Relaxed structures: K2CdSn

One point defect at a time was put into K2CdSn: Cd vacancy; Sn vacancy. The perfect cell has 32 atoms. Its lattice was held, and the atoms relaxed.

K2CdSn (Cmcm), relaxed in LDA (CP2K):
{"group": "Cmcm", "cell": {"a": 10.575, "b": 8.33, "c": 6.218}, "sites": [["Cd", "4a", 0, 0, 0], ["K", "8g", 0.1728, 0.3555, 0.75], ["Sn", "4c", 0, 0.2696, 0.25]]}

A neutral Cd vacancy in K2CdSn (Cmcm), 32-atom cell, relaxed in r2SCAN (our DFT code):
{"group": "P2/m", "cell": {"a": 10.739, "b": 10.927, "c": 10.739, "beta": 106.22}, "sites": [["Cd", "1c", 0, 0, 0.5], ["Cd", "1d", 0.5, 0, 0], ["Cd", "1h", 0.5, 0.5, 0.5], ["Cd", "2m", 0.2502, 0, 0.7491], ["Cd", "2n", 0.2613, 0.5, 0.2413], ["K", "4o", 0.0551, 0.3316, 0.7], ["K", "4o", 0.2016, 0.1747, 0.054], ["K", "4o", 0.3025, 0.1715, 0.4438], ["K", "4o", 0.4412, 0.3251, 0.7944], ["Sn", "2m", 0.0054, 0, 0.2427], ["Sn", "2m", 0.4944, 0, 0.2571], ["Sn", "2n", 0.2396, 0.5, 0.4939], ["Sn", "2n", 0.2839, 0.5, 0.9923]]}

A neutral Cd vacancy in K2CdSn (Cmcm), 32-atom cell, relaxed in PBEsol (our DFT code):
{"group": "P2/m", "cell": {"a": 10.603, "b": 10.814, "c": 10.603, "beta": 106.27}, "sites": [["Cd", "1c", 0, 0, 0.5], ["Cd", "1d", 0.5, 0, 0], ["Cd", "1h", 0.5, 0.5, 0.5], ["Cd", "2m", 0.2503, 0, 0.7489], ["Cd", "2n", 0.2646, 0.5, 0.2406], ["K", "4o", 0.0553, 0.3304, 0.7006], ["K", "4o", 0.2032, 0.1762, 0.0535], ["K", "4o", 0.3015, 0.1723, 0.4438], ["K", "4o", 0.4407, 0.3227, 0.7915], ["Sn", "2m", 0.0068, 0, 0.2408], ["Sn", "2m", 0.4928, 0, 0.259], ["Sn", "2n", 0.2369, 0.5, 0.493], ["Sn", "2n", 0.2935, 0.5, 0.9914]]}

A neutral Cd vacancy in K2CdSn (Cmcm), 32-atom cell, relaxed in r2SCAN+D3(BJ) (our DFT code):
{"group": "P2/m", "cell": {"a": 10.639, "b": 10.796, "c": 10.639, "beta": 106.4}, "sites": [["Cd", "1c", 0, 0, 0.5], ["Cd", "1d", 0.5, 0, 0], ["Cd", "1h", 0.5, 0.5, 0.5], ["Cd", "2m", 0.2505, 0, 0.7492], ["Cd", "2n", 0.2595, 0.5, 0.2411], ["K", "4o", 0.0556, 0.3314, 0.7], ["K", "4o", 0.2006, 0.1752, 0.0544], ["K", "4o", 0.3028, 0.1718, 0.4436], ["K", "4o", 0.4413, 0.3247, 0.7941], ["Sn", "2m", 0.0064, 0, 0.2415], ["Sn", "2m", 0.493, 0, 0.2583], ["Sn", "2n", 0.2384, 0.5, 0.4954], ["Sn", "2n", 0.2828, 0.5, 0.991]]}

A neutral Cd vacancy in K2CdSn (Cmcm), 32-atom cell, relaxed in LDA (CP2K):
{"group": "P2/m", "cell": {"a": 10.395, "b": 10.575, "c": 10.395, "beta": 106.51}, "sites": [["Cd", "1c", 0, 0, 0.5], ["Cd", "1d", 0.5, 0, 0], ["Cd", "1h", 0.5, 0.5, 0.5], ["Cd", "2m", 0.2502, 0, 0.7489], ["Cd", "2n", 0.2649, 0.5, 0.2405], ["K", "4o", 0.0558, 0.3304, 0.7016], ["K", "4o", 0.2038, 0.1765, 0.0533], ["K", "4o", 0.3009, 0.1723, 0.4437], ["K", "4o", 0.4407, 0.3221, 0.7893], ["Sn", "2m", 0.0085, 0, 0.2386], ["Sn", "2m", 0.4912, 0, 0.2611], ["Sn", "2n", 0.2347, 0.5, 0.4944], ["Sn", "2n", 0.2953, 0.5, 0.9897]]}

A neutral Sn vacancy in K2CdSn (Cmcm), 32-atom cell, spin-polarized, relaxed in r2SCAN (our DFT code):
{"group": "Amm2", "cell": {"a": 10.927, "b": 12.893, "c": 17.178}, "sites": [["Cd", "4d", 0, 0.1238, 0.8753], ["Cd", "4d", 0, 0.1249, 0.3771], ["Cd", "4e", 0.5, 0.1147, 0.1256], ["Cd", "4e", 0.5, 0.1342, 0.6222], ["K", "4c", 0.1696, 0, 0.5545], ["K", "4c", 0.1747, 0, 0.0562], ["K", "4c", 0.3265, 0, 0.7921], ["K", "4c", 0.3303, 0, 0.3036], ["K", "8f", 0.1704, 0.2488, 0.1978], ["K", "8f", 0.3256, 0.2396, 0.4464], ["Sn", "2a", 0, 0, 0.2454], ["Sn", "2a", 0, 0, 0.7429], ["Sn", "2b", 0.5, 0, 0.4959], ["Sn", "4d", 0, 0.247, 0.008], ["Sn", "4e", 0.5, 0.2498, 0.2592]]}

A neutral Sn vacancy in K2CdSn (Cmcm), 32-atom cell, spin-polarized, relaxed in PBEsol (our DFT code):
{"group": "Amm2", "cell": {"a": 10.814, "b": 12.722, "c": 16.967}, "sites": [["Cd", "4d", 0, 0.1239, 0.875], ["Cd", "4d", 0, 0.1247, 0.3769], ["Cd", "4e", 0.5, 0.113, 0.1269], ["Cd", "4e", 0.5, 0.1342, 0.6218], ["K", "4c", 0.1708, 0, 0.5538], ["K", "4c", 0.1743, 0, 0.0555], ["K", "4c", 0.3253, 0, 0.7922], ["K", "4c", 0.3276, 0, 0.304], ["K", "8f", 0.1712, 0.2488, 0.1982], ["K", "8f", 0.3244, 0.242, 0.4468], ["Sn", "2a", 0, 0, 0.2432], ["Sn", "2a", 0, 0, 0.7408], ["Sn", "2b", 0.5, 0, 0.4938], ["Sn", "4d", 0, 0.2471, 0.0095], ["Sn", "4e", 0.5, 0.2492, 0.26]]}

A neutral Sn vacancy in K2CdSn (Cmcm), 32-atom cell, spin-polarized, relaxed in r2SCAN+D3(BJ) (our DFT code):
{"group": "Amm2", "cell": {"a": 10.796, "b": 12.746, "c": 17.037}, "sites": [["Cd", "4d", 0, 0.1239, 0.8755], ["Cd", "4d", 0, 0.1248, 0.3771], ["Cd", "4e", 0.5, 0.1155, 0.1241], ["Cd", "4e", 0.5, 0.1334, 0.622], ["K", "4c", 0.1705, 0, 0.5549], ["K", "4c", 0.1769, 0, 0.0566], ["K", "4c", 0.3266, 0, 0.7939], ["K", "4c", 0.3298, 0, 0.3035], ["K", "8f", 0.1709, 0.2492, 0.1976], ["K", "8f", 0.3256, 0.2406, 0.4462], ["Sn", "2a", 0, 0, 0.2441], ["Sn", "2a", 0, 0, 0.742], ["Sn", "2b", 0.5, 0, 0.494], ["Sn", "4d", 0, 0.247, 0.0093], ["Sn", "4e", 0.5, 0.2498, 0.2597]]}

A neutral Sn vacancy in K2CdSn (Cmcm), 32-atom cell, spin-polarized, relaxed in LDA (CP2K) (doubtful):
{"group": "Amm2", "cell": {"a": 10.575, "b": 12.437, "c": 16.659}, "sites": [["Cd", "4d", 0, 0.1238, 0.8752], ["Cd", "4d", 0, 0.1247, 0.3772], ["Cd", "4e", 0.5, 0.1137, 0.1262], ["Cd", "4e", 0.5, 0.134, 0.6211], ["K", "4c", 0.171, 0, 0.5532], ["K", "4c", 0.1765, 0, 0.0559], ["K", "4c", 0.3254, 0, 0.7913], ["K", "4c", 0.3273, 0, 0.3035], ["K", "8f", 0.1712, 0.249, 0.1989], ["K", "8f", 0.3241, 0.2431, 0.447], ["Sn", "2a", 0, 0, 0.2416], ["Sn", "2a", 0, 0, 0.7391], ["Sn", "2b", 0.5, 0, 0.4911], ["Sn", "4d", 0, 0.2469, 0.0117], ["Sn", "4e", 0.5, 0.2496, 0.2614]]}
